Mg2Zn2SnGeO8 (C2/m)

Mg2Zn2SnGeO8 was derived from MgZnSnO4 (Imma) by replacing 50% of the Sn by Ge in an ordered pattern.

How was it computed?
Structure relaxed by r2SCAN in our DFT code. Also run on that structure: the hybrid HSE06 (VASP). Relaxed separately: PBEsol (our DFT code).

Computing times, on virtual CPUs of a shared AMD EPYC server
Method | k-points | One run
r2SCAN (our DFT code) | 6×6×6 | 1.8 min on 1 CPU
PBEsol (our DFT code) | 6×6×6 | 75 s on 1 CPU
r2SCAN+D3(BJ) (our DFT code) | 6×6×6 | 70 s on 1 CPU
TASK (VASP) | 6×6×6 | not given
HSE06 (VASP) | 3×3×3 | not given
r2SCANh (our DFT code) | 3×3×3 | 88 s on 1 CPU
HSE06+BSE (VASP) | 6×6×6 | not given
One run is the wall time to compute the 14-atom cell from scratch, at fixed geometry with those k-points, plus any analysis of its bands, orbitals and charges, which differs between methods. The time of a method with +BSE in its name includes its semilocal bands and screening, but not the run whose gap it borrows.

Where are the atoms?
{"space_group": "C2/m (No. 12)", "abc_angstrom": [10.382, 5.935, 6.058], "angles": [90, 125.42, 90], "sites": [["O", "4i", 0.2221, 0, 0.7091], ["O", "4i", 0.2365, 0, 0.2594], ["O", "8j", 0.0026, 0.2269, 0.2664], ["Mg", "4f", 0.25, 0.25, 0.5], ["Zn", "4i", 0.3587, 0, 0.1119], ["Ge", "2c", 0, 0, 0.5], ["Sn", "2a", 0, 0, 0]]}

Mg has 6 O at 2.03 to 2.10 Å; Zn has 4 O at 1.93 to 2.03 Å; Sn has 6 O at 2.01 to 2.09 Å.

What does the calculation predict?
Band gap (eV): r2SCAN gives 2.87, HSE06 gives 4.03, PBEsol gives 2.17
Formation energy (eV/atom): r2SCAN gives −2.131, PBEsol gives −1.987
Volume per atom (Å³): r2SCAN gives 10.86, PBEsol gives 10.91
Mean static permittivity: r2SCAN gives 10.1, PBEsol gives 10.8
Bulk modulus (GPa): PBEsol gives 154
Harmonic-mean electron mass (m_e): r2SCAN gives 0.281, PBEsol gives 0.254

In r2SCAN the gap is nearly direct; the valence edge is mainly O p. Excitons were added by the Bethe-Salpeter equation (HSE06+BSE, in VASP), on r2SCAN bands moved rigidly to the gap of HSE06. The equation's k-mesh and limited bands can put its refractive index 5% off, or 10% near the absorption edge. HSE06's gap is often 1 to 3 eV too narrow in a wide-gap crystal, and about 1 eV in a thin film, which puts the excitons too low by as much, and an index up to 15% too high. In HSE06+BSE, the mean refractive index at 589 nm is 1.94.

What is known of its stability?
At 0 K, r2SCAN finds no imaginary vibration at the zone centre. Its r2SCAN energy of mixing from MgZnSnO4 and MgZnGeO4 in the Imma structure is +10 meV/atom.